Relaxed structures: NiCuAl4

One point defect at a time was put into NiCuAl4: Al vacancy (12-fold site); Ni vacancy; Cu vacancy. The perfect cell has 24 atoms. Its lattice was held, and the atoms relaxed.

A neutral Al vacancy (12-fold site) in NiCuAl4 (P-3m1), 24-atom cell, relaxed in r2SCAN (VASP):
{"group": "P3m1", "cell": {"a": 5.602, "c": 12.227}, "sites": [["Al", "1b", "1/3", "2/3", 0.8504], ["Al", "1c", "2/3", "1/3", 0.1528], ["Al", "1c", "2/3", "1/3", 0.6617], ["Al", "3d", 0.166, 0.3321, 0.1525], ["Al", "3d", 0.1669, 0.3337, 0.6604], ["Al", "3d", 0.3328, 0.1664, 0.3368], ["Al", "3d", 0.3331, 0.1666, 0.8499], ["Cu", "1a", 0, 0, 0.4973], ["Cu", "3d", 0.0007, 0.5004, 0.4991], ["Ni", "1a", 0, 0, 0.0012], ["Ni", "3d", 0.5008, 0.0015, 0.0007]]}

A neutral Al vacancy (12-fold site) in NiCuAl4 (P-3m1), 24-atom cell, relaxed in PBEsol (GPAW):
{"group": "P3m1", "cell": {"a": 5.638, "c": 12.201}, "sites": [["Al", "1a", 0, 0, 0.851], ["Al", "1b", "1/3", "2/3", 0.1521], ["Al", "1b", "1/3", "2/3", 0.6594], ["Al", "3d", 0.333, 0.1665, 0.66], ["Al", "3d", 0.334, 0.167, 0.1527], ["Al", "3d", 0.5, 0, 0.8505], ["Al", "3d", 0.5001, 0.0002, 0.3377], ["Cu", "1c", "2/3", "1/3", 0.4977], ["Cu", "3d", 0.1635, 0.327, 0.4984], ["Ni", "1c", "2/3", "1/3", 0.0015], ["Ni", "3d", 0.1673, 0.3345, 0.0008]]}

A neutral Ni vacancy in NiCuAl4 (P-3m1), 24-atom cell, relaxed in r2SCAN (VASP) (doubtful: the result may have an error that comes from the set-up or the analysis):
{"group": "P-3m1", "cell": {"a": 5.602, "c": 12.227}, "sites": [["Al", "2d", "1/3", "2/3", 0.3352], ["Al", "2d", "1/3", "2/3", 0.8522], ["Al", "6i", 0.164, 0.3281, 0.1459], ["Al", "6i", 0.1663, 0.3327, 0.6629], ["Cu", "1b", 0, 0, 0.5], ["Cu", "3f", 0, 0.5, 0.5], ["Ni", "3e", 0, 0.5, 0]]}

A neutral Ni vacancy in NiCuAl4 (P-3m1), 24-atom cell, relaxed in PBEsol (GPAW) (doubtful: the result may have an error that comes from the set-up or the analysis):
{"group": "P-3m1", "cell": {"a": 5.638, "c": 12.201}, "sites": [["Al", "2d", "1/3", "2/3", 0.3355], ["Al", "2d", "1/3", "2/3", 0.8526], ["Al", "6i", 0.1632, 0.3264, 0.1445], ["Al", "6i", 0.1664, 0.3328, 0.6624], ["Cu", "1b", 0, 0, 0.5], ["Cu", "3f", 0, 0.5, 0.5], ["Ni", "3e", 0, 0.5, 0]]}

A neutral Cu vacancy in NiCuAl4 (P-3m1), 24-atom cell, relaxed in r2SCAN (VASP):
{"group": "P-3m1", "cell": {"a": 5.602, "c": 12.227}, "sites": [["Al", "2d", "1/3", "2/3", 0.3409], ["Al", "2d", "1/3", "2/3", 0.8473], ["Al", "6i", 0.1642, 0.3285, 0.6585], ["Al", "6i", 0.1668, 0.3336, 0.1505], ["Cu", "3f", 0, 0.5, 0.5], ["Ni", "1a", 0, 0, 0], ["Ni", "3e", 0, 0.5, 0]]}

A neutral Cu vacancy in NiCuAl4 (P-3m1), 24-atom cell, relaxed in PBEsol (GPAW):
{"group": "P-3m1", "cell": {"a": 5.638, "c": 12.201}, "sites": [["Al", "2d", "1/3", "2/3", 0.3413], ["Al", "2d", "1/3", "2/3", 0.8475], ["Al", "6i", 0.1635, 0.327, 0.657], ["Al", "6i", 0.1668, 0.3336, 0.1501], ["Cu", "3f", 0, 0.5, 0.5], ["Ni", "1a", 0, 0, 0], ["Ni", "3e", 0, 0.5, 0]]}
